Relaxed structures: Co2Ge

Hydrostatic pressure was applied to Co2Ge. The atoms and the lattice relaxed at each pressure.

Co2Ge (P63/mmc), unstable to distortion according to a learned potential, relaxed in PBE (VASP):
{"group": "P6_3/mmc", "cell": {"a": 4.0, "c": 5.006}, "sites": [["Co", "2a", 0, 0, 0], ["Co", "2d", "1/3", "2/3", 0.75], ["Ge", "2c", "1/3", "2/3", 0.25]]}

Co2Ge (P63/mmc), at 2 GPa, relaxed in PBE (VASP):
{"group": "P6_3/mmc", "cell": {"a": 3.989, "c": 4.986}, "sites": [["Co", "2a", 0, 0, 0], ["Co", "2d", "1/3", "2/3", 0.75], ["Ge", "2c", "1/3", "2/3", 0.25]]}

Co2Ge (P63/mmc), at 4 GPa, relaxed in PBE (VASP):
{"group": "P6_3/mmc", "cell": {"a": 3.977, "c": 4.968}, "sites": [["Co", "2a", 0, 0, 0], ["Co", "2d", "1/3", "2/3", 0.75], ["Ge", "2c", "1/3", "2/3", 0.25]]}

Co2Ge (P63/mmc), at 6 GPa, relaxed in PBE (VASP):
{"group": "P6_3/mmc", "cell": {"a": 3.967, "c": 4.951}, "sites": [["Co", "2a", 0, 0, 0], ["Co", "2d", "1/3", "2/3", 0.75], ["Ge", "2c", "1/3", "2/3", 0.25]]}

Co2Ge (P63/mmc), at 8 GPa, relaxed in PBE (VASP):
{"group": "P6_3/mmc", "cell": {"a": 3.957, "c": 4.934}, "sites": [["Co", "2a", 0, 0, 0], ["Co", "2d", "1/3", "2/3", 0.75], ["Ge", "2c", "1/3", "2/3", 0.25]]}

Co2Ge (P63/mmc), at 8 GPa, relaxed in r2SCAN (VASP):
{"group": "P6_3/mmc", "cell": {"a": 3.919, "c": 4.884}, "sites": [["Co", "2a", 0, 0, 0], ["Co", "2d", "1/3", "2/3", 0.75], ["Ge", "2c", "1/3", "2/3", 0.25]]}
